Relaxed structures: HfZr4C2N3

In HfZr4C2N3, one C atom in 6 (site 1 of 2) was replaced by B or F. All runs used one cell of 30 atoms, in which the atoms and the lattice relaxed.

HfZr4C2N3 (Cm), relaxed in PBEsol (Quantum ESPRESSO):
{"group": "Cm", "cell": {"a": 5.632, "b": 3.248, "c": 13.355, "beta": 98.08}, "sites": [["C", "2a", 0.4017, 0, 0.2047], ["C", "2a", 0.4987, 0.5, 0.9962], ["Hf", "2a", 0.0011, 0.5, 0.503], ["N", "2a", 0.0984, 0.5, 0.7954], ["N", "2a", 0.1987, 0, 0.5961], ["N", "2a", 0.3025, 0.5, 0.4075], ["Zr", "2a", 0.1006, 0, 0.3012], ["Zr", "2a", 0.2001, 0.5, 0.1003], ["Zr", "2a", 0.2995, 0, 0.8987], ["Zr", "2a", 0.3988, 0.5, 0.6968]]}

B substituting for C (site 1 of 2) in HfZr4C2N3 (Cm), 1 in 6, relaxed in PBEsol (Quantum ESPRESSO):
30
Lattice="-0.0009 5.6419 -0.0001 4.8847 2.8202 -0.0001 -1.6279 -0.9399 -13.2672" pbc="T T T"
C 0 1.881 -13.218
B 3.257 1.88 -13.231
C 1.628 4.702 -13.218
Zr 0.025 0.014 -11.91
Zr 1.607 2.834 -11.911
Zr 3.257 5.616 -11.911
N 1.627 0.939 -10.528
N 0.002 3.76 -10.527
N 3.256 3.764 -10.527
Zr -0.001 1.881 -9.238
Zr 3.253 1.878 -9.239
Zr 1.628 4.701 -9.238
N 0.001 0.001 -7.907
N 1.628 2.82 -7.906
N 3.255 5.642 -7.906
Hf 1.63 0.941 -6.67
Hf 0 3.762 -6.671
Hf 3.257 3.761 -6.671
N 0 1.878 -5.411
N 3.258 1.881 -5.413
N 1.626 4.703 -5.412
Zr 0 0 -3.997
Zr 1.627 2.82 -4.006
Zr 3.255 5.64 -4.006
C 1.628 0.94 -2.734
C -0.001 3.762 -2.734
C 3.256 3.76 -2.734
Zr 0 1.911 -1.347
Zr 3.23 1.865 -1.348
Zr 1.654 4.686 -1.347

F substituting for C (site 1 of 2) in HfZr4C2N3 (Cm), 1 in 6, relaxed in PBEsol (Quantum ESPRESSO):
30
Lattice="-0.0022 5.6428 -0.0001 4.8834 2.8194 -0.0002 -1.6273 -0.9395 -13.2354" pbc="T T T"
C 0.001 1.879 -13.195
C 1.626 4.704 -13.195
F 3.258 1.881 -13.084
Zr 0.134 0.078 -11.8
Zr 1.493 2.899 -11.796
Zr 3.255 5.486 -11.796
N 1.647 0.951 -10.558
N 3.255 3.737 -10.557
N -0.022 3.774 -10.556
Zr 3.258 1.881 -9.281
Zr 0 1.879 -9.208
Zr 1.625 4.703 -9.208
N -0.01 -0.006 -7.882
N 1.639 2.813 -7.877
N 3.253 5.655 -7.878
Hf 1.624 0.938 -6.653
Hf -0.003 3.771 -6.651
Hf 3.262 3.755 -6.652
N 0.001 1.881 -5.413
N 3.253 1.878 -5.411
N 1.628 4.703 -5.413
Zr 0 0 -3.973
Zr 1.628 2.821 -4.031
Zr 3.255 5.641 -4.031
C 1.625 0.938 -2.691
C -0.002 3.767 -2.691
C 3.259 3.758 -2.691
Zr 3.155 1.822 -1.406
Zr -0.002 1.996 -1.406
Zr 1.725 4.643 -1.406
